Relaxed structures from a DFT study of Ru on Hf's site in HfO2 (P21/c)

They can include metastable forms and reference structures, such as a clean host or a free molecule. Learned potentials proposed many of the starting structures, and made any amorphous part.

A periodic cell (Hf47O96Ru, charge -1, atomic moments summing to 1 μB), relaxed in r2SCAN:
144
Lattice="-4.249 10.3634 -5.2171 -4.249 -10.3634 -5.2171 -6.8419 0 10.4537" pbc="T T T"
Ru -7.559 0.142 -8.724
O -8.676 -1.364 -7.696
O -6.854 -4.306 -7.025
O -6.827 0.902 -7.004
Hf -10.238 -0.208 -6.751
Hf -8.027 -2.813 -6.297
Hf -8.045 2.379 -6.316
O -6.316 -1.712 -6.015
O -6.318 3.469 -6.02
O -4.608 -8.997 -5.448
O -4.491 -3.915 -5.336
O -9.604 1.26 -5.321
O -4.486 1.26 -5.336
O -4.487 6.447 -5.335
O -9.115 -1.254 -5.094
O -7.286 -3.459 -4.401
O -7.294 1.721 -4.416
O -7.283 6.91 -4.409
Hf -5.543 -7.595 -4.143
Hf -10.685 -2.375 -4.13
Hf -5.571 -2.369 -4.13
Hf -5.579 2.81 -4.135
Hf -5.543 8.033 -4.138
Hf -8.454 -4.971 -3.686
Hf -3.355 -4.961 -3.695
Hf -8.47 0.221 -3.687
Hf -3.35 0.22 -3.69
Hf -8.461 5.411 -3.693
Hf -3.352 5.405 -3.695
O -6.744 -6.055 -3.41
O -11.852 -0.872 -3.409
O -6.751 -0.865 -3.41
O -6.752 4.314 -3.411
O -4.961 -9.035 -2.7
O -10.033 -3.849 -2.717
O -4.922 -3.844 -2.723
O -10.036 1.338 -2.714
O -4.934 1.337 -2.728
O -4.92 6.516 -2.724
O -4.428 -6.512 -2.492
O -9.549 -1.337 -2.483
O -4.441 -1.332 -2.489
O -9.55 3.847 -2.481
O -4.442 3.851 -2.493
O -7.723 -4.316 -1.794
O -2.609 -4.307 -1.8
O -12.832 0.858 -1.805
O -7.729 0.87 -1.794
O -2.633 0.87 -1.809
O -7.724 6.049 -1.797
Hf -6.004 -5.4 -1.528
Hf -11.123 -0.22 -1.509
Hf -6.009 -0.214 -1.519
Hf -6.005 4.968 -1.522
Hf -8.9 -2.81 -1.075
Hf -3.776 -2.803 -1.074
Hf -8.905 2.377 -1.07
Hf -3.785 2.379 -1.081
Hf -8.896 7.553 -1.073
O -7.179 -6.901 -0.798
O -12.277 -1.737 -0.799
O -7.18 -1.725 -0.801
O -2.078 -1.702 -0.803
O -7.185 3.464 -0.799
O -2.1 3.494 -0.801
O -7.178 8.637 -0.801
O -10.462 -3.936 -0.107
O -5.352 -3.923 -0.111
O -10.461 1.247 -0.104
O -5.363 1.258 -0.115
O -10.468 6.434 -0.103
O -5.348 6.436 -0.114
O -9.98 -6.44 0.129
O -4.869 -6.433 0.118
O -9.971 -1.26 0.129
O -4.874 -1.252 0.122
O -9.991 3.918 0.133
O -4.878 3.93 0.123
O -8.15 -8.638 0.809
O -13.272 -3.456 0.822
O -8.156 -3.465 0.818
O -13.295 1.695 0.829
O -8.154 1.721 0.816
O -3.059 1.728 0.81
O -8.156 6.898 0.817
Hf -6.434 -7.552 1.092
Hf -11.549 -2.379 1.096
Hf -6.438 -2.377 1.092
Hf -11.608 2.772 1.103
Hf -6.439 2.81 1.09
Hf -9.334 -4.974 1.543
Hf -9.329 0.215 1.534
Hf -4.216 0.22 1.529
Hf -9.344 5.393 1.541
O -7.613 -6.055 1.821
O -12.675 -0.881 1.829
O -7.608 -0.868 1.809
O -2.508 -0.869 1.814
O -12.727 4.327 1.825
O -7.618 4.312 1.812
O -10.894 -3.851 2.509
O -5.786 -3.848 2.501
O -10.887 1.327 2.515
O -5.787 1.336 2.495
O -10.903 6.524 2.508
O -10.423 -6.526 2.744
O -10.393 -1.34 2.745
O -5.303 -1.339 2.732
O -10.422 3.845 2.75
O -5.304 3.847 2.732
O -10.409 9.032 2.726
O -8.587 -4.32 3.434
O -8.584 0.869 3.429
O -3.482 0.863 3.426
O -8.596 6.051 3.432
Hf -11.983 -5.406 3.716
Hf -6.873 -5.413 3.718
Hf -11.962 -0.224 3.707
Hf -6.867 -0.218 3.7
Hf -11.982 4.97 3.714
Hf -6.876 4.968 3.702
Hf -9.758 -2.812 4.149
Hf -9.761 2.378 4.148
Hf -4.647 2.373 4.137
Hf -9.78 -8.036 4.181
Hf -9.771 7.583 4.155
O -8.055 -6.911 4.439
O -8.04 -1.724 4.422
O -8.041 3.458 4.422
O -6.213 1.255 5.099
O -5.731 -1.258 5.339
O -10.857 9.14 5.33
O -10.848 -6.416 5.355
O -10.841 -1.256 5.351
O -10.849 3.929 5.355
O -9.021 -3.455 6.041
O -9.019 1.726 6.04
Hf -7.303 -2.365 6.32
Hf -7.296 2.805 6.318
Hf -5.072 0.215 6.744
O -8.478 -0.864 7.032
O -8.475 4.312 7.034
O -6.635 1.318 7.691
Hf -7.721 -0.191 8.946

A periodic cell (Hf47O96Ru, charge +1, atomic moments summing to 2.9 μB), relaxed in r2SCAN:
144
Lattice="-4.249 10.3634 -5.2171 -4.249 -10.3634 -5.2171 -6.8419 0 10.4537" pbc="T T T"
Ru -7.515 0.138 -8.72
O -9.098 1.281 -8.003
O -8.608 -1.291 -7.704
O -6.856 -4.292 -7.025
O -6.852 0.849 -7.028
Hf -10.275 -0.218 -6.729
Hf -8.019 -2.811 -6.273
Hf -8.058 2.413 -6.293
O -6.308 -1.702 -6.013
O -6.323 3.451 -6.027
O -4.62 -8.963 -5.48
O -9.608 1.27 -5.356
O -4.496 -3.914 -5.333
O -4.496 1.258 -5.328
O -4.482 6.483 -5.328
O -9.125 -1.25 -5.1
O -7.286 -3.456 -4.404
O -7.289 1.711 -4.434
O -7.28 6.919 -4.4
Hf -5.568 -7.57 -4.167
Hf -10.692 -2.376 -4.12
Hf -5.57 -2.373 -4.115
Hf -5.585 2.821 -4.123
Hf -5.565 8.027 -4.13
Hf -8.467 -4.971 -3.683
Hf -3.365 -4.965 -3.69
Hf -8.467 0.217 -3.689
Hf -3.353 0.23 -3.677
Hf -8.475 5.414 -3.68
Hf -3.363 5.415 -3.685
O -6.754 -6.05 -3.408
O -11.87 -0.876 -3.395
O -6.75 -0.867 -3.406
O -6.761 4.319 -3.409
O -10.041 -3.846 -2.709
O -4.919 -3.845 -2.715
O -10.039 1.333 -2.724
O -4.939 1.351 -2.722
O -4.924 6.562 -2.708
O -4.46 -6.531 -2.491
O -9.552 -1.333 -2.485
O -4.437 -1.33 -2.483
O -9.563 3.848 -2.473
O -4.45 3.872 -2.488
O -7.729 -4.306 -1.795
O -2.611 -4.311 -1.794
O -12.848 0.872 -1.789
O -7.729 0.875 -1.8
O -2.639 0.882 -1.808
O -7.732 6.061 -1.796
Hf -6.02 -5.394 -1.523
Hf -11.128 -0.211 -1.516
Hf -6.01 -0.212 -1.514
Hf -6.019 4.977 -1.512
Hf -8.895 -2.8 -1.077
Hf -3.774 -2.797 -1.069
Hf -8.907 2.372 -1.075
Hf -3.805 2.392 -1.077
Hf -8.916 7.552 -1.069
O -7.193 -6.888 -0.784
O -12.292 -1.714 -0.775
O -7.182 -1.718 -0.792
O -2.032 -1.709 -0.793
O -7.199 3.471 -0.794
O -2.113 3.51 -0.796
O -7.191 8.646 -0.792
O -10.483 -3.914 -0.098
O -5.345 -3.921 -0.105
O -10.488 1.254 -0.098
O -5.366 1.261 -0.108
O -10.477 6.425 -0.099
O -5.351 6.44 -0.102
O -9.992 -6.428 0.124
O -4.867 -6.439 0.122
O -9.982 -1.257 0.132
O -4.867 -1.252 0.13
O -10.017 3.908 0.149
O -4.89 3.929 0.126
O -8.157 -8.648 0.807
O -8.16 -3.469 0.819
O -13.274 -3.435 0.833
O -8.168 1.72 0.815
O -3.052 1.723 0.806
O -8.163 6.9 0.817
O -13.378 1.583 0.868
Hf -6.448 -7.557 1.095
Hf -11.526 -2.419 1.075
Hf -6.442 -2.375 1.099
Hf -11.571 2.792 1.12
Hf -6.449 2.811 1.095
Hf -9.327 -4.975 1.541
Hf -9.332 0.216 1.53
Hf -4.223 0.223 1.531
Hf -9.344 5.402 1.537
O -7.632 -6.078 1.844
O -12.762 -0.872 1.837
O -7.626 -0.874 1.819
O -2.494 -0.87 1.834
O -12.758 4.275 1.844
O -7.63 4.314 1.82
O -10.893 -3.859 2.507
O -5.804 -3.852 2.511
O -10.932 1.312 2.511
O -5.787 1.333 2.498
O -10.911 6.511 2.512
O -10.436 -6.529 2.736
O -10.453 -1.348 2.734
O -5.312 -1.333 2.743
O -10.434 3.835 2.738
O -5.313 3.85 2.733
O -10.429 9.032 2.77
O -8.6 -4.335 3.443
O -8.613 0.864 3.428
O -3.462 0.889 3.415
O -8.601 6.067 3.432
Hf -11.993 -5.395 3.714
Hf -6.892 -5.427 3.73
Hf -6.881 -0.217 3.708
Hf -11.987 4.977 3.717
Hf -6.877 4.971 3.696
Hf -11.914 -0.233 3.766
Hf -9.823 -8.012 4.126
Hf -4.657 2.38 4.14
Hf -9.757 -2.826 4.156
Hf -9.765 2.383 4.151
Hf -9.756 7.572 4.15
O -8.055 -1.726 4.431
O -8.056 3.467 4.418
O -8.091 -6.939 4.486
O -6.223 1.261 5.096
O -10.851 -6.417 5.351
O -10.834 -1.253 5.361
O -5.75 -1.26 5.357
O -10.866 3.946 5.352
O -10.822 9.268 5.431
O -9.023 -3.47 6.046
O -9.035 1.737 6.038
Hf -7.315 -2.368 6.333
Hf -7.313 2.817 6.307
Hf -5.083 0.215 6.747
O -8.483 -0.858 7.041
O -8.488 4.327 7.032
O -6.647 1.328 7.68
Hf -7.741 -0.163 8.938

A periodic cell (Hf47O96Ru, charge +3, atomic moments summing to 1 μB), relaxed in r2SCAN:
144
Lattice="-4.249 10.3634 -5.2171 -4.249 -10.3634 -5.2171 -6.8419 0 10.4537" pbc="T T T"
Ru -7.608 0.236 -8.882
O -9.107 1.291 -7.991
O -8.647 -1.273 -7.734
O -6.9 0.874 -7.115
O -6.861 -4.307 -7.003
Hf -10.268 -0.222 -6.721
Hf -8.023 -2.797 -6.284
Hf -8.047 2.423 -6.275
O -6.324 -1.688 -6.029
O -6.322 3.458 -6.011
O -9.605 1.274 -5.355
O -4.498 -3.925 -5.327
O -4.508 1.258 -5.33
O -4.479 6.479 -5.319
O -4.457 -9.145 -5.242
O -9.126 -1.252 -5.103
O -7.288 -3.453 -4.406
O -7.27 1.69 -4.441
O -7.285 6.91 -4.386
Hf -5.6 -7.522 -4.127
Hf -10.689 -2.374 -4.112
Hf -5.569 -2.374 -4.116
Hf -5.575 2.819 -4.115
Hf -5.577 8.002 -4.106
Hf -8.486 -4.954 -3.682
Hf -3.358 -4.964 -3.682
Hf -8.465 0.211 -3.688
Hf -3.358 0.221 -3.679
Hf -8.476 5.404 -3.668
Hf -3.363 5.408 -3.675
O -6.767 -6.038 -3.398
O -11.883 -0.874 -3.392
O -6.751 -0.876 -3.394
O -6.762 4.307 -3.39
O -10.045 -3.842 -2.697
O -4.921 -3.844 -2.709
O -10.032 1.333 -2.72
O -4.918 1.345 -2.71
O -4.922 6.554 -2.695
O -4.475 -6.53 -2.478
O -9.556 -1.327 -2.485
O -4.432 -1.331 -2.476
O -9.563 3.852 -2.468
O -4.441 3.866 -2.477
O -7.726 -4.288 -1.792
O -2.613 -4.311 -1.79
O -12.84 0.889 -1.782
O -7.714 0.89 -1.802
O -2.607 0.876 -1.785
O -7.724 6.07 -1.785
Hf -6.017 -5.377 -1.505
Hf -11.122 -0.201 -1.511
Hf -6 -0.211 -1.509
Hf -6.006 4.978 -1.501
Hf -8.905 -2.787 -1.07
Hf -3.783 -2.803 -1.066
Hf -8.904 2.379 -1.073
Hf -3.798 2.381 -1.073
Hf -8.923 7.562 -1.065
O -7.202 -6.876 -0.776
O -12.298 -1.706 -0.773
O -7.192 -1.702 -0.779
O -2.024 -1.732 -0.781
O -2.053 3.445 -0.796
O -7.197 3.48 -0.778
O -7.2 8.66 -0.782
O -10.494 -3.896 -0.083
O -5.347 -3.918 -0.096
O -10.481 1.266 -0.094
O -5.355 1.263 -0.096
O -10.475 6.437 -0.093
O -5.356 6.448 -0.093
O -9.997 -6.421 0.133
O -4.871 -6.437 0.133
O -4.869 -1.254 0.134
O -9.988 -1.248 0.133
O -10.005 3.922 0.149
O -4.874 3.929 0.13
O -8.158 -8.654 0.817
O -8.155 -3.472 0.816
O -13.275 -3.437 0.843
O -8.158 1.713 0.817
O -3.038 1.717 0.821
O -8.158 6.902 0.821
O -13.333 1.63 0.858
Hf -6.444 -7.559 1.103
Hf -11.541 -2.414 1.072
Hf -6.438 -2.374 1.108
Hf -11.526 2.819 1.135
Hf -6.437 2.808 1.106
Hf -9.334 -4.968 1.549
Hf -9.341 0.222 1.536
Hf -4.231 0.22 1.543
Hf -9.34 5.405 1.542
O -7.635 -6.075 1.846
O -7.644 -0.885 1.832
O -2.514 -0.878 1.839
O -12.894 -0.802 1.782
O -12.754 4.274 1.848
O -7.628 4.307 1.829
O -10.897 -3.852 2.514
O -5.8 -3.85 2.518
O -10.935 1.327 2.513
O -5.793 1.334 2.521
O -10.909 6.508 2.514
O -10.422 -6.519 2.747
O -10.538 -1.329 2.716
O -5.32 -1.325 2.748
O -10.424 3.842 2.744
O -5.31 3.854 2.741
O -10.43 9.025 2.773
O -8.597 -4.318 3.44
O -8.618 0.867 3.431
O -3.451 0.909 3.419
O -8.591 6.064 3.435
Hf -11.988 -5.39 3.716
Hf -6.884 -5.403 3.725
Hf -11.969 -0.196 3.748
Hf -6.887 -0.211 3.723
Hf -11.986 4.98 3.726
Hf -6.871 4.968 3.712
Hf -9.781 -7.975 4.135
Hf -9.748 7.55 4.149
Hf -9.779 -2.814 4.157
Hf -9.767 2.383 4.164
Hf -4.668 2.385 4.155
O -8.074 -1.717 4.43
O -8.058 3.467 4.432
O -8.077 -6.925 4.479
O -6.233 1.264 5.136
O -10.85 -6.45 5.365
O -5.758 -1.255 5.364
O -10.85 -1.249 5.354
O -10.864 3.944 5.361
O -10.805 9.212 5.421
O -9.029 -3.472 6.038
O -9.037 1.732 6.05
Hf -7.317 -2.381 6.326
Hf -7.318 2.815 6.325
Hf -5.099 0.217 6.77
O -8.486 -0.872 7.049
O -8.485 4.327 7.043
O -6.675 1.343 7.766
Hf -7.752 -0.218 8.921

A periodic cell (Hf23O48Ru, charge +4), relaxed in HSE06:
72
Lattice="5.9776 -5.1817 -5.2301 5.9776 5.1817 -5.2301 3.3847 0 10.4407" pbc="T T T"
O 8.562 0.909 -7.083
Hf 10.174 -0.309 -6.736
Hf 7.375 2.321 -6.364
O 9.002 -1.767 -5.959
O 10.843 1.281 -5.424
O 6.216 -1.244 -5.157
O 11.338 -1.267 -5.133
O 6.294 4.155 -4.868
O 8.053 1.755 -4.415
O 7.92 -3.591 -4.314
Hf 9.829 2.71 -4.222
Hf 9.873 -2.359 -4.106
Hf 12.027 0.209 -3.754
Hf 6.89 0.198 -3.709
O 8.585 -0.938 -3.433
O 5.452 -3.992 -2.935
O 10.445 1.292 -2.79
O 5.323 1.315 -2.716
O 5.749 -1.402 -2.543
O 10.955 -1.357 -2.535
O 5.833 3.88 -2.513
O 7.5 -4.405 -1.916
O 12.748 0.915 -1.886
O 7.631 0.833 -1.834
O 2.496 0.903 -1.776
Hf 9.363 -0.218 -1.563
Hf 14.402 -0.181 -1.607
Hf 4.208 -0.194 -1.529
Hf 6.468 -2.728 -1.083
Hf 6.494 2.348 -1.1
O 8.194 -1.757 -0.851
O 8.18 3.461 -0.85
O 3.022 -1.67 -0.742
O 10.004 1.263 -0.161
O 4.859 1.252 -0.094
O 5.391 -1.275 0.084
O 10.487 -1.256 0.074
O 7.228 -3.51 0.704
O 12.34 1.681 0.725
O 7.192 1.711 0.775
Hf 8.909 -2.362 1.058
Hf 8.913 2.778 1.07
Hf 6.008 0.217 1.505
Hf 11.144 0.206 1.467
Ru 0.9 0.269 1.493
O 7.701 -0.896 1.798
O 2.353 -0.729 1.752
O 7.746 4.3 1.787
O 12.825 -0.933 1.86
O 9.538 -3.823 2.49
O 4.375 1.308 2.5
O 9.598 1.313 2.455
O 4.75 -1.336 2.663
O 10.046 -1.315 2.68
O 10.027 3.851 2.804
O 6.739 0.888 3.38
Hf 8.468 -0.174 3.655
Hf 3.389 -0.192 3.768
Hf 10.658 -2.745 4.037
Hf 5.555 -2.805 4.1
Hf 5.614 2.39 4.149
O 7.275 -1.687 4.395
O 7.396 3.47 4.467
O 9.207 -3.936 5.117
O 4.032 1.254 5.109
O 9.165 1.323 5.086
O 4.496 -1.257 5.348
O 6.321 1.716 6.038
Hf 7.984 -2.311 6.225
Hf 8.008 2.755 6.346
Hf 5.133 0.209 6.775
O 6.831 -0.878 7.047

A periodic cell (Hf23O48Ru, charge +3, net moment 1 μB), relaxed in HSE06:
72
Lattice="5.9776 -5.1817 -5.2301 5.9776 5.1817 -5.2301 3.3847 0 10.4407" pbc="T T T"
O 8.528 0.906 -7.062
Hf 10.175 -0.264 -6.745
Hf 7.274 -2.755 -6.364
Hf 7.348 2.35 -6.325
O 9.004 -1.754 -5.969
O 10.839 1.282 -5.389
O 6.213 -1.264 -5.124
O 11.335 -1.257 -5.124
O 6.309 4.069 -4.955
O 7.955 -3.6 -4.374
O 8.067 1.712 -4.417
Hf 9.798 2.727 -4.197
Hf 9.857 -2.357 -4.11
Hf 6.878 0.203 -3.698
Hf 12.024 0.209 -3.726
O 8.566 -0.955 -3.413
O 5.416 -3.929 -2.828
O 10.444 1.298 -2.766
O 5.321 1.348 -2.707
O 5.75 -1.355 -2.51
O 10.938 -1.353 -2.52
O 5.832 3.918 -2.525
O 7.541 -4.371 -1.957
O 2.489 0.899 -1.761
O 7.63 0.853 -1.824
O 12.756 0.898 -1.849
Hf 14.433 -0.208 -1.556
Hf 4.209 -0.188 -1.513
Hf 9.35 -0.224 -1.546
Hf 6.439 -2.751 -1.091
Hf 6.476 2.37 -1.098
O 8.175 -1.755 -0.834
O 3.048 -1.698 -0.764
O 8.167 3.484 -0.836
O 4.861 1.262 -0.093
O 9.994 1.26 -0.144
O 5.382 -1.272 0.102
O 10.47 -1.258 0.093
O 7.222 -3.516 0.715
O 7.188 1.718 0.78
O 12.315 1.701 0.757
Hf 8.897 -2.368 1.07
Hf 8.914 2.789 1.083
Hf 6.007 0.221 1.515
Hf 11.126 0.213 1.497
Ru 0.903 0.261 1.524
O 2.359 -0.799 1.749
O 7.697 -0.896 1.811
O 7.743 4.295 1.815
O 12.816 -0.911 1.85
O 9.535 -3.824 2.52
O 4.395 1.317 2.505
O 9.572 1.325 2.478
O 4.77 -1.336 2.68
O 10.036 -1.318 2.706
O 10.034 3.85 2.777
O 6.735 0.871 3.4
Hf 8.465 -0.185 3.682
Hf 3.39 -0.196 3.751
Hf 5.564 -2.812 4.119
Hf 5.603 2.381 4.161
O 7.291 -1.714 4.413
O 7.366 3.456 4.454
O 4.015 1.249 5.119
O 9.149 1.298 5.106
O 9.189 -3.973 5.197
O 4.496 -1.25 5.346
O 6.321 1.727 6.048
Hf 7.996 -2.336 6.279
Hf 8.035 2.802 6.341
Hf 5.138 0.22 6.777
O 6.84 -0.864 7.05

A periodic cell (Hf23O48Ru, charge +2, net moment 2 μB), relaxed in HSE06:
72
Lattice="5.9776 -5.1817 -5.2301 5.9776 5.1817 -5.2301 3.3847 0 10.4407" pbc="T T T"
O 8.509 0.894 -7.047
Hf 10.175 -0.242 -6.747
Hf 7.292 -2.793 -6.328
Hf 7.33 2.369 -6.322
O 9.005 -1.751 -5.992
O 10.832 1.285 -5.378
O 6.211 -1.265 -5.113
O 11.32 -1.257 -5.132
O 6.277 4.034 -5.037
O 7.98 -3.569 -4.388
O 8.05 1.728 -4.419
Hf 9.769 2.767 -4.183
Hf 9.795 -2.378 -4.117
Hf 6.873 0.216 -3.7
Hf 12.003 0.207 -3.72
O 8.571 -0.911 -3.42
O 5.383 -3.904 -2.792
O 10.433 1.318 -2.761
O 5.313 1.369 -2.714
O 10.914 -1.351 -2.52
O 5.758 -1.339 -2.505
O 5.85 3.927 -2.543
O 7.569 -4.32 -1.948
O 2.494 0.89 -1.797
O 7.623 0.865 -1.82
O 12.747 0.882 -1.836
Hf 14.44 -0.223 -1.557
Hf 4.209 -0.188 -1.522
Hf 9.342 -0.22 -1.544
Hf 6.434 -2.757 -1.09
Hf 6.467 2.375 -1.092
O 3.049 -1.703 -0.789
O 8.163 -1.737 -0.822
O 8.157 3.49 -0.831
O 4.867 1.263 -0.103
O 9.991 1.259 -0.14
O 5.366 -1.261 0.109
O 10.468 -1.259 0.099
O 7.209 -3.509 0.729
O 7.19 1.718 0.78
O 12.304 1.71 0.775
Hf 8.898 -2.371 1.079
Hf 8.913 2.799 1.075
Hf 6.012 0.222 1.515
Hf 11.123 0.209 1.506
Ru 0.891 0.234 1.551
O 7.703 -0.894 1.809
O 12.832 -0.895 1.834
O 2.422 -0.795 1.753
O 7.729 4.294 1.807
O 9.532 -3.836 2.527
O 4.41 1.319 2.501
O 9.566 1.327 2.48
O 4.8 -1.332 2.69
O 10.038 -1.33 2.719
O 10.036 3.846 2.739
O 6.737 0.864 3.405
Hf 3.375 -0.196 3.726
Hf 8.469 -0.202 3.686
Hf 5.568 -2.812 4.122
Hf 5.592 2.378 4.147
O 7.302 -1.734 4.409
O 7.342 3.452 4.43
O 4.002 1.253 5.11
O 9.138 1.286 5.099
O 9.171 -3.985 5.213
O 4.496 -1.25 5.332
O 6.319 1.732 6.032
Hf 8.005 -2.342 6.294
Hf 8.039 2.814 6.314
Hf 5.142 0.224 6.759
O 6.848 -0.857 7.032

A periodic cell (Hf23O48Ru, charge +1, net moment 3 μB), relaxed in HSE06:
72
Lattice="5.9776 -5.1817 -5.2301 5.9776 5.1817 -5.2301 3.3847 0 10.4407" pbc="T T T"
O 8.489 0.878 -7.029
Hf 10.16 -0.257 -6.741
Hf 7.319 2.383 -6.317
O 8.984 -1.769 -5.983
O 10.833 1.253 -5.38
O 11.299 -1.289 -5.124
O 6.214 -1.226 -5.123
O 6.26 4.097 -5.014
O 7.92 -3.624 -4.37
O 8.042 1.729 -4.413
Hf 9.784 2.748 -4.174
Hf 9.741 -2.416 -4.129
Hf 6.863 0.213 -3.703
Hf 11.994 0.184 -3.727
O 8.563 -0.917 -3.423
O 5.391 -3.932 -2.803
O 10.407 1.296 -2.762
O 5.314 1.364 -2.717
O 5.775 -1.355 -2.513
O 10.895 -1.372 -2.526
O 5.875 3.888 -2.5
O 12.707 0.863 -1.855
O 7.62 -4.361 -1.843
O 7.614 0.841 -1.807
O 2.497 0.869 -1.806
Hf 4.206 -0.217 -1.54
Hf 9.339 -0.233 -1.544
Hf 14.454 -0.168 -1.539
Hf 6.424 -2.784 -1.106
Hf 6.464 2.349 -1.071
O 8.167 -1.765 -0.84
O 3.053 -1.722 -0.787
O 8.169 3.458 -0.814
O 4.865 1.232 -0.105
O 9.985 1.245 -0.132
O 5.374 -1.286 0.1
O 10.47 -1.264 0.098
O 7.187 -3.5 0.745
O 7.188 1.706 0.794
O 12.299 1.696 0.784
Hf 8.896 -2.388 1.062
Hf 8.907 2.801 1.094
Hf 6.011 0.202 1.512
Hf 11.117 0.204 1.513
Ru 0.989 0.123 1.724
O 2.556 -0.875 1.812
O 7.717 -0.894 1.797
O 12.833 -0.905 1.846
O 7.724 4.297 1.799
O 9.569 -3.864 2.432
O 4.411 1.291 2.489
O 9.567 1.322 2.483
O 4.876 -1.361 2.702
O 10.022 -1.348 2.713
O 10.034 3.844 2.746
O 6.75 0.881 3.385
Hf 3.428 -0.241 3.747
Hf 8.463 -0.21 3.689
Hf 5.582 -2.83 4.133
Hf 10.628 -2.836 4.1
Hf 5.608 2.381 4.134
O 7.244 -1.674 4.419
O 7.337 3.478 4.43
O 8.99 -3.783 4.942
O 4.037 1.247 5.085
O 9.13 1.306 5.095
O 4.496 -1.268 5.345
O 6.346 1.728 6.015
Hf 8.054 -2.402 6.26
Hf 8.059 2.833 6.298
Hf 5.178 0.213 6.739
O 6.868 -0.883 7.029

A periodic cell (Hf23O48Ru, net moment 2 μB), relaxed in HSE06:
72
Lattice="5.9776 -5.1817 -5.2301 5.9776 5.1817 -5.2301 3.3847 0 10.4407" pbc="T T T"
O 8.478 0.866 -7.028
Hf 10.181 -0.237 -6.755
Hf 7.264 -2.848 -6.315
Hf 7.301 2.394 -6.31
O 8.997 -1.761 -6.002
O 10.84 1.246 -5.361
O 11.306 -1.285 -5.119
O 6.216 -1.24 -5.116
O 6.251 4.002 -5.09
O 7.954 -3.566 -4.385
O 8.043 1.713 -4.424
Hf 9.764 2.774 -4.16
Hf 9.723 -2.417 -4.137
Hf 6.861 0.213 -3.706
Hf 11.985 0.19 -3.718
O 8.569 -0.901 -3.42
O 5.334 -3.9 -2.756
O 10.406 1.31 -2.75
O 5.311 1.358 -2.726
O 10.888 -1.361 -2.517
O 5.784 -1.348 -2.507
O 5.854 3.871 -2.5
O 7.627 -4.327 -1.831
O 2.502 0.86 -1.814
O 7.614 0.853 -1.811
O 12.714 0.861 -1.845
Hf 4.211 -0.222 -1.54
Hf 9.333 -0.23 -1.538
Hf 14.465 -0.191 -1.533
Hf 6.421 -2.801 -1.105
Hf 6.45 2.362 -1.081
O 3.059 -1.736 -0.806
O 8.159 -1.747 -0.825
O 8.164 3.46 -0.809
O 4.868 1.235 -0.114
O 9.983 1.245 -0.128
O 5.366 -1.279 0.104
O 10.467 -1.264 0.105
O 7.186 -3.493 0.763
O 7.188 1.708 0.793
O 12.291 1.703 0.789
Hf 8.899 -2.39 1.068
Hf 8.906 2.805 1.085
Hf 6.012 0.204 1.511
Hf 11.118 0.205 1.523
Ru 0.979 0.152 1.717
O 2.593 -0.898 1.815
O 7.721 -0.891 1.798
O 12.831 -0.898 1.828
O 7.72 4.294 1.802
O 9.572 -3.867 2.442
O 4.433 1.304 2.487
O 9.557 1.326 2.486
O 4.906 -1.355 2.711
O 10.023 -1.352 2.72
O 10.04 3.842 2.714
O 6.754 0.876 3.39
Hf 3.401 -0.238 3.71
Hf 8.467 -0.22 3.694
Hf 5.583 -2.828 4.132
Hf 5.599 2.376 4.133
O 7.259 -1.693 4.417
O 7.308 3.48 4.421
O 9.008 -3.82 4.975
O 4.026 1.248 5.084
O 9.122 1.278 5.094
O 4.496 -1.264 5.332
O 6.345 1.725 6.01
Hf 8.061 -2.416 6.277
Hf 8.075 2.849 6.29
Hf 5.178 0.213 6.729
O 6.874 -0.884 7.02

A periodic cell (Hf23O48Ru, charge -1, net moment 1 μB), relaxed in HSE06:
72
Lattice="5.9776 -5.1817 -5.2301 5.9776 5.1817 -5.2301 3.3847 0 10.4407" pbc="T T T"
O 8.462 0.866 -7.009
Hf 10.201 -0.213 -6.753
Hf 7.297 -2.85 -6.279
Hf 7.297 2.414 -6.298
O 9.014 -1.734 -6.017
O 10.85 1.253 -5.338
O 11.32 -1.264 -5.108
O 6.22 -1.227 -5.102
O 6.225 3.983 -5.121
O 8.006 -3.497 -4.407
O 8.036 1.742 -4.409
Hf 9.698 -2.412 -4.143
Hf 9.766 2.81 -4.143
Hf 6.868 0.228 -3.699
Hf 11.977 0.205 -3.704
O 8.588 -0.856 -3.415
O 5.275 -3.868 -2.71
O 5.308 1.345 -2.728
O 10.408 1.337 -2.732
O 5.802 -1.337 -2.499
O 10.889 -1.335 -2.494
O 5.805 3.834 -2.483
O 7.646 -4.282 -1.803
O 2.513 0.862 -1.816
O 7.612 0.872 -1.8
O 12.715 0.873 -1.826
Hf 4.224 -0.218 -1.534
Hf 9.333 -0.211 -1.525
Hf 14.469 -0.184 -1.524
Hf 6.431 -2.807 -1.1
Hf 6.439 2.377 -1.076
O 3.069 -1.735 -0.811
O 8.161 -1.721 -0.807
O 8.159 3.473 -0.801
O 4.88 1.248 -0.114
O 9.982 1.262 -0.116
O 5.371 -1.261 0.111
O 10.468 -1.25 0.121
O 7.184 -3.469 0.793
O 7.191 1.722 0.807
O 12.287 1.724 0.806
Hf 8.903 -2.378 1.083
Hf 8.905 2.822 1.087
Hf 6.013 0.218 1.522
Hf 11.117 0.219 1.538
Ru 0.947 0.14 1.738
O 2.654 -0.872 1.815
O 7.728 -0.873 1.809
O 12.827 -0.873 1.819
O 7.72 4.31 1.81
O 9.578 -3.864 2.451
O 4.453 1.329 2.495
O 9.552 1.344 2.496
O 4.944 -1.336 2.729
O 10.025 -1.346 2.735
O 10.046 3.853 2.708
O 6.764 0.89 3.404
Hf 3.379 -0.218 3.69
Hf 8.474 -0.216 3.706
Hf 5.585 -2.81 4.145
Hf 5.594 2.388 4.137
O 7.265 -1.683 4.429
O 7.291 3.497 4.425
O 9.006 -3.808 4.982
O 4.027 1.264 5.092
O 9.122 1.283 5.102
O 4.492 -1.248 5.334
O 6.347 1.735 6.016
Hf 8.076 -2.416 6.299
Hf 8.077 2.867 6.298
Hf 5.181 0.224 6.731
O 6.882 -0.877 7.025
